Relaxed structures: CdF2

In CdF2, every Cd atom was replaced by Ca, Ba or Hg. Each began in the structure of CdF2, and the atoms and the lattice relaxed within its symmetry.

CdF2 (Fm-3m), relaxed in PBE+D3(BJ) (Quantum ESPRESSO):
{"group": "Fm-3m", "cell": {"a": 5.453}, "sites": [["Cd", "4a", 0, 0, 0], ["F", "8c", 0.25, 0.25, 0.25]]}

CdF2 (Fm-3m), relaxed in SCAN (VASP):
{"group": "Fm-3m", "cell": {"a": 5.389}, "sites": [["Cd", "4a", 0, 0, 0], ["F", "8c", 0.25, 0.25, 0.25]]}

CdF2 (Fm-3m), relaxed in LDA (SIESTA):
{"group": "Fm-3m", "cell": {"a": 5.28}, "sites": [["Cd", "4a", 0, 0, 0], ["F", "8c", 0.25, 0.25, 0.25]]}

CaF2 (Fm-3m), relaxed in PBE+D3(BJ) (Quantum ESPRESSO):
{"group": "Fm-3m", "cell": {"a": 5.467}, "sites": [["Ca", "4a", 0, 0, 0], ["F", "8c", 0.25, 0.25, 0.25]]}

CaF2 (Fm-3m), relaxed in SCAN (VASP):
{"group": "Fm-3m", "cell": {"a": 5.42}, "sites": [["Ca", "4a", 0, 0, 0], ["F", "8c", 0.25, 0.25, 0.25]]}

BaF2 (Fm-3m), relaxed in SCAN (VASP):
{"group": "Fm-3m", "cell": {"a": 6.174}, "sites": [["Ba", "4a", 0, 0, 0], ["F", "8c", 0.25, 0.25, 0.25]]}

HgF2 (Fm-3m), relaxed in PBE+D3(BJ) (Quantum ESPRESSO):
{"group": "Fm-3m", "cell": {"a": 5.615}, "sites": [["F", "8c", 0.25, 0.25, 0.25], ["Hg", "4a", 0, 0, 0]]}

HgF2 (Fm-3m), relaxed in SCAN (VASP):
{"group": "Fm-3m", "cell": {"a": 5.547}, "sites": [["F", "8c", 0.25, 0.25, 0.25], ["Hg", "4a", 0, 0, 0]]}

HgF2 (Fm-3m), relaxed in LDA (SIESTA):
{"group": "Fm-3m", "cell": {"a": 5.406}, "sites": [["F", "8c", 0.25, 0.25, 0.25], ["Hg", "4a", 0, 0, 0]]}

CaF2 (Fm-3m), held on the lattice of CdF2, relaxed in PBEsol (GPAW):
{"group": "Fm-3m", "cell": {"a": 5.376}, "sites": [["Ca", "4a", 0, 0, 0], ["F", "8c", 0.25, 0.25, 0.25]]}

CaF2 (Fm-3m), held on the lattice of CdF2, relaxed in PBE+D3(BJ) (Quantum ESPRESSO):
{"group": "Fm-3m", "cell": {"a": 5.452}, "sites": [["Ca", "4a", 0, 0, 0], ["F", "8c", 0.25, 0.25, 0.25]]}

CaF2 (Fm-3m), held on the lattice of CdF2, relaxed in SCAN (VASP):
{"group": "Fm-3m", "cell": {"a": 5.389}, "sites": [["Ca", "4a", 0, 0, 0], ["F", "8c", 0.25, 0.25, 0.25]]}

CaF2 (Fm-3m), held on the lattice of CdF2, relaxed in LDA (SIESTA):
{"group": "Fm-3m", "cell": {"a": 5.28}, "sites": [["Ca", "4a", 0, 0, 0], ["F", "8c", 0.25, 0.25, 0.25]]}
